Relaxed structures: In2O3

In In2O3, every In atom was replaced by Al, Ga or Y. Each began in the structure of In2O3, and the atoms and the lattice relaxed within its symmetry.

Y2O3 (R-3c), held on the lattice of In2O3, relaxed in PBE (VASP):
{"group": "R-3c", "cell": {"a": 5.581, "c": 14.768}, "sites": [["O", "18e", 0, 0.2913, 0.25], ["Y", "12c", 0, 0, 0.1405]]}
